Relaxed structures: Zr

In pure Zr, one Zr atom in 27 was replaced by Ti, Hf or W. All runs used one cell of 27 atoms, in which the atoms and the lattice relaxed.

Zr (Fm-3m), relaxed in r2SCAN+SOC:
{"group": "Fm-3m", "cell": {"a": 4.53}, "sites": [["Zr", "4a", 0, 0, 0]]}

Zr (Fm-3m), relaxed in HSE03:
{"group": "Fm-3m", "cell": {"a": 4.531}, "sites": [["Zr", "4a", 0, 0, 0]]}

Ti substituting for Zr in Zr (Fm-3m), 1 in 27, relaxed in r2SCAN:
{"group": "Fm-3m", "cell": {"a": 13.546}, "sites": [["Ti", "4a", 0, 0, 0], ["Zr", "24e", 0, 0, 0.3333], ["Zr", "32f", 0.1669, 0.1669, 0.3331], ["Zr", "48h", 0, 0.1647, 0.1647]]}

Ti substituting for Zr in Zr (Fm-3m), 1 in 27, relaxed in PBEsol:
{"group": "Fm-3m", "cell": {"a": 13.334}, "sites": [["Ti", "4a", 0, 0, 0], ["Zr", "24e", 0, 0, 0.3332], ["Zr", "32f", 0.1669, 0.1669, 0.3331], ["Zr", "48h", 0, 0.165, 0.165]]}

Ti substituting for Zr in Zr (Fm-3m), 1 in 27, relaxed in r2SCAN+SOC:
{"group": "Fm-3m", "cell": {"a": 13.55}, "sites": [["Ti", "4a", 0, 0, 0], ["Zr", "24e", 0, 0, 0.3334], ["Zr", "32f", 0.1669, 0.1669, 0.3331], ["Zr", "48h", 0, 0.1647, 0.1647]]}

Ti substituting for Zr in Zr (Fm-3m), 1 in 27, relaxed in HSE03:
{"group": "Fm-3m", "cell": {"a": 13.554}, "sites": [["Ti", "4a", 0, 0, 0], ["Zr", "24e", 0, 0, 0.3334], ["Zr", "32f", 0.1669, 0.1669, 0.3331], ["Zr", "48h", 0, 0.1644, 0.1644]]}

Ti substituting for Zr in Zr (Fm-3m), 1 in 27, relaxed in HSE06:
{"group": "Fm-3m", "cell": {"a": 13.566}, "sites": [["Ti", "4a", 0, 0, 0], ["Zr", "24e", 0, 0, 0.3337], ["Zr", "32f", 0.167, 0.167, 0.333], ["Zr", "48h", 0, 0.1643, 0.1643]]}

Hf substituting for Zr in Zr (Fm-3m), 1 in 27, relaxed in r2SCAN:
{"group": "Fm-3m", "cell": {"a": 13.581}, "sites": [["Hf", "4a", 0, 0, 0], ["Zr", "24e", 0, 0, 0.3335], ["Zr", "32f", 0.1667, 0.1667, 0.3333], ["Zr", "48h", 0, 0.166, 0.166]]}

Hf substituting for Zr in Zr (Fm-3m), 1 in 27, relaxed in PBEsol:
{"group": "Fm-3m", "cell": {"a": 13.368}, "sites": [["Hf", "4a", 0, 0, 0], ["Zr", "24e", 0, 0, 0.3334], ["Zr", "32f", 0.1667, 0.1667, 0.3333], ["Zr", "48h", 0, 0.1661, 0.1661]]}

Hf substituting for Zr in Zr (Fm-3m), 1 in 27, relaxed in r2SCAN+SOC:
{"group": "Fm-3m", "cell": {"a": 13.585}, "sites": [["Hf", "4a", 0, 0, 0], ["Zr", "24e", 0, 0, 0.3335], ["Zr", "32f", 0.1667, 0.1667, 0.3333], ["Zr", "48h", 0, 0.1659, 0.1659]]}

Hf substituting for Zr in Zr (Fm-3m), 1 in 27, relaxed in HSE03:
{"group": "Fm-3m", "cell": {"a": 13.593}, "sites": [["Hf", "4a", 0, 0, 0], ["Zr", "24e", 0, 0, 0.3336], ["Zr", "32f", 0.1667, 0.1667, 0.3333], ["Zr", "48h", 0, 0.166, 0.166]]}

Hf substituting for Zr in Zr (Fm-3m), 1 in 27, relaxed in HSE06:
{"group": "Fm-3m", "cell": {"a": 13.608}, "sites": [["Hf", "4a", 0, 0, 0], ["Zr", "24e", 0, 0, 0.3336], ["Zr", "32f", 0.1667, 0.1667, 0.3333], ["Zr", "48h", 0, 0.1659, 0.1659]]}

W substituting for Zr in Zr (Fm-3m), 1 in 27, relaxed in r2SCAN:
{"group": "Fm-3m", "cell": {"a": 13.518}, "sites": [["W", "4a", 0, 0, 0], ["Zr", "24e", 0, 0, 0.3338], ["Zr", "32f", 0.167, 0.167, 0.333], ["Zr", "48h", 0, 0.164, 0.164]]}

W substituting for Zr in Zr (Fm-3m), 1 in 27, relaxed in PBEsol:
{"group": "Fm-3m", "cell": {"a": 13.313}, "sites": [["W", "4a", 0, 0, 0], ["Zr", "24e", 0, 0, 0.3336], ["Zr", "32f", 0.1669, 0.1669, 0.3331], ["Zr", "48h", 0, 0.1643, 0.1643]]}

W substituting for Zr in Zr (Fm-3m), 1 in 27, relaxed in r2SCAN+SOC:
{"group": "Fm-3m", "cell": {"a": 13.521}, "sites": [["W", "4a", 0, 0, 0], ["Zr", "24e", 0, 0, 0.3338], ["Zr", "32f", 0.167, 0.167, 0.333], ["Zr", "48h", 0, 0.164, 0.164]]}

W substituting for Zr in Zr (Fm-3m), 1 in 27, relaxed in HSE03:
{"group": "Fm-3m", "cell": {"a": 13.516}, "sites": [["W", "4a", 0, 0, 0], ["Zr", "24e", 0, 0, 0.334], ["Zr", "32f", 0.1671, 0.1671, 0.3329], ["Zr", "48h", 0, 0.164, 0.164]]}

W substituting for Zr in Zr (Fm-3m), 1 in 27, relaxed in HSE06:
{"group": "Fm-3m", "cell": {"a": 13.523}, "sites": [["W", "4a", 0, 0, 0], ["Zr", "24e", 0, 0, 0.3344], ["Zr", "32f", 0.1671, 0.1671, 0.3329], ["Zr", "48h", 0, 0.1641, 0.1641]]}
